Computed properties of Ni2FeAl (Fm-3m)

Ni2FeAl was derived from Co2FeAl (Fm-3m) by replacing Co by Ni.

Structure relaxed by PBEsol in the program GPAW. Also run on that structure: r2SCAN+SOC (VASP) and r2SCAN (Quantum ESPRESSO). Relaxed separately: the machine-learned potential PET-OMat-S.

Computing times, on virtual CPUs of a shared Intel Xeon server
Method | k-points | One run
PBEsol (GPAW) | 11×11×11 | 4.5 min on 2 CPUs
r2SCAN (Quantum ESPRESSO) | 11×11×11 | not given
r2SCAN+SOC (VASP) | 11×11×11 | not given
TM (VASP) | 11×11×11 | not given
RPA@PBEsol (VASP) | n/a | not given
PET-OMat-S | n/a | under 1 s on 1 CPU
PBEsol+DMFT (w2dynamics) | 18×18×18 | not given
One run is the wall time to compute the 4-atom cell from scratch, at fixed geometry with those k-points, plus any analysis of its bands, orbitals and charges, which differs between methods. The RPA's time for a cell covers about twenty starts of its program, on the primitive cell and several k-meshes, which count as one run. DMFT's k-points and times are for primitive cells, which can have fewer atoms, and one run covers its bands and all the iterations of its loop.

A machine-learned potential finds that this structure, once disturbed, distorts and gains at least 15 meV per atom. The Fermi velocity is from interpolated bands, which at times puts it 10 to 20% too low. The density of states is a broadened average over interpolated bands, and can be 20% or more from the value at the Fermi level itself. Bulk Ni2FeAl was computed with parallel spins. At its relaxed geometry under PBEsol, one antiparallel start ends about 75 meV per magnetic atom higher, and no other order was tried.

data_Ni2FeAl
_symmetry_space_group_name_H-M 'Fm-3m'
_symmetry_Int_Tables_number 225
_cell_length_a 5.679
_cell_length_b 5.679
_cell_length_c 5.679
_cell_angle_alpha 90
_cell_angle_beta 90
_cell_angle_gamma 90
loop_
_atom_site_label
_atom_site_fract_x
_atom_site_fract_y
_atom_site_fract_z
Al1 0 0 0.5
Fe1 0 0 0
Ni1 0.25 0.25 0.25

Property | Method and value
Formation energy (eV/atom) | PBEsol gives −0.313, PET-OMat-S gives −0.309
Spin moment per atom (μB) | PBEsol gives 0.82, r2SCAN+SOC gives 0.91, r2SCAN gives 0.96
Volume per atom (Å³) | PBEsol gives 11.44, PET-OMat-S gives 11.76
Density of states at E_F (states/eV per atom) | PBEsol gives 1.00, r2SCAN+SOC gives 0.84, r2SCAN gives 0.79
Mean Fermi velocity (10⁵ m/s) | PBEsol gives 2.8, r2SCAN gives 3.6

It has no band gap in PBEsol, and the states at the Fermi level are mainly Ni d and Fe d. Dynamical mean-field theory (PBEsol+DMFT in w2dynamics; U = 6.6 eV and J = 0.82 eV on Fe d; U = 8.5 eV and J = 0.93 eV on Ni d) describes the paramagnet at 600 K. Such results depend on U and J. The paramagnet is a metal whose carriers scatter strongly off the large moments of Fe, so no mass enhancement is given. It has unscreened d moments of up to 2.4 μB.

At 0 K, PET-OMat-S finds it unstable against strain. The RPA's numerical error is about 5 meV per atom in a crystal with a clear gap and 15 in one without (40 in a magnetic metal), or at times three times that, so it doesn't resolve smaller differences. Its formation energies count from magnetic elements whose own energies can be 0.1 to 0.2 eV per atom off. In RPA@PBEsol (VASP), at the PBEsol geometry and so with some strain energy, this crystal's formation energy from the elements is −0.309 eV/atom.